Relaxed structures: Ge2SiN4

Shear strain was applied to Ge2SiN4 between [001] and [100]. The strain is the decrease of the right angle between them, in hundredths of a radian. Indices refer to the conventional cell of the ordered crystal (Imma). On the cubic axes of the simpler crystal in which Si and Ge aren't told apart, [001] is of the type <100> and [100] is of the type <110>. Only the atoms relaxed in the strained cells.

Ge2SiN4 (Imma), relaxed in PBEsol (GPAW):
{"group": "Imma", "cell": {"a": 5.705, "b": 5.731, "c": 8.092}, "sites": [["Ge", "4a", 0, 0, 0], ["Ge", "4e", 0, 0.25, 0.3773], ["N", "8h", 0, 0.0253, 0.7546], ["N", "8i", 0.2357, 0.25, 0.9839], ["Si", "4d", 0.25, 0.25, 0.75]]}

Ge2SiN4 (Imma), +1.8% shear strain between [001] and [100], relaxed in PBEsol (GPAW):
{"group": "C2/m", "cell": {"a": 9.817, "b": 5.731, "c": 5.705, "beta": 124.49}, "sites": [["Ge", "4e", 0.25, 0.25, 0], ["Ge", "4i", 0.1273, 0, 0.379], ["N", "4i", 0.2338, 0.5, 0.7475], ["N", "4i", 0.234, 0.5, 0.2191], ["N", "8j", 0.0046, 0.2753, 0.7543], ["Si", "2b", 0, 0.5, 0], ["Si", "2d", 0, 0.5, 0.5]]}

Ge2SiN4 (Imma), +3.6% shear strain between [001] and [100], relaxed in PBEsol (GPAW):
{"group": "C2/m", "cell": {"a": 9.733, "b": 5.731, "c": 5.706, "beta": 123.8}, "sites": [["Ge", "4e", 0.25, 0.25, 0], ["Ge", "4i", 0.1272, 0, 0.3807], ["N", "4i", 0.2336, 0.5, 0.7469], ["N", "4i", 0.234, 0.5, 0.2185], ["N", "8j", 0.0045, 0.2753, 0.7541], ["Si", "2b", 0, 0.5, 0], ["Si", "2d", 0, 0.5, 0.5]]}

Ge2SiN4 (Imma), +5.4% shear strain between [001] and [100], relaxed in PBEsol (GPAW):
{"group": "C2/m", "cell": {"a": 9.649, "b": 5.731, "c": 5.707, "beta": 123.1}, "sites": [["Ge", "4e", 0.25, 0.25, 0], ["Ge", "4i", 0.1271, 0, 0.3823], ["N", "4i", 0.2335, 0.5, 0.7463], ["N", "4i", 0.2341, 0.5, 0.2178], ["N", "8j", 0.0044, 0.2753, 0.7537], ["Si", "2b", 0, 0.5, 0], ["Si", "2d", 0, 0.5, 0.5]]}
